Trigonal Ba3Al3Ge2SbO14 from first principles

This crystal was derived from Sr3Ga3Ge2SbO14 (P321) by replacing Sr by Ba, then replacing Ga by Al.

r2SCAN: meta-GGA DFT (our DFT code), gave the structure
HSE06: hybrid DFT (our DFT code), at the r2SCAN geometry
PBEsol: plane-wave DFT (our DFT code), relaxed for itself
DD-r2SCANH+SOC: dielectric-dependent hybrid DFT (our DFT code), at the r2SCAN geometry

Computing times, on virtual CPUs of a shared AMD EPYC server
Method | k-points | One run
r2SCAN (our DFT code) | 3×3×4 | 62 s on 1 CPU
PBEsol (our DFT code) | 3×3×4 | 39 s on 1 CPU
r2SCAN (our DFT code, second run) | 3×3×4 | 38 s on 1 CPU
r2SCAN-L (VASP) | 3×3×4 | not given
HSE06 (our DFT code) | 2×2×2 | 52 s on 1 CPU
DD-r2SCANH+SOC (our DFT code) | 2×2×2 | 2.8 min on 4 CPUs
One run is the wall time to compute the 23-atom cell from scratch, at fixed geometry with those k-points, plus any analysis of its bands, orbitals and charges, which differs between methods. One run of DD-r2SCANH+SOC (our DFT code) leaves out the run for its permittivity.

DD-r2SCANH is a dielectric-dependent global hybrid on r2SCAN, whose share of exact exchange is 1/ε∞. By the cell's electronic permittivity in r2SCAN, 1/ε∞ is 31.8%.

Property | Method and value
Band gap (eV) | r2SCAN gives 4.39, HSE06 gives 5.48, PBEsol gives 3.67, DD-r2SCANH+SOC gives 7.23
Formation energy (eV/atom) | r2SCAN gives −2.750, PBEsol gives −2.571
Volume per atom (Å³) | r2SCAN gives 14.19, PBEsol gives 14.06
Mean static permittivity | r2SCAN gives 9.3, PBEsol gives 10.3
Bulk modulus (GPa) | PBEsol gives 102
Harmonic-mean electron mass (m_e) | r2SCAN gives 0.440, PBEsol gives 0.426
Long-wavelength refractive index | r2SCAN gives 1.77, PBEsol gives 1.85
Shear modulus (GPa) | PBEsol gives 46

In r2SCAN the valence edge is mainly O p.

At 0 K, r2SCAN finds no imaginary vibration at the zone centre.

The crystal is trigonal, P321 (No. 150), with a = 8.567 Å, c = 5.135 Å. Its sites are O 2d (2/3, 1/3, 0.175), 6g (0.2144, 0.1067, 0.233), 6g (0.2922, 0.4594, 0.358); Al 3f (0, 0.7499, 1/2); Ge 2d (1/3, 2/3, 0.491); Ba 3e (0, 0.4267, 0); Sb 1a (0, 0, 0). Ba has 8 O at 2.69 to 3.01 Å; Al has 4 O at 1.76 to 1.80 Å; Ge has 4 O at 1.71 to 1.77 Å.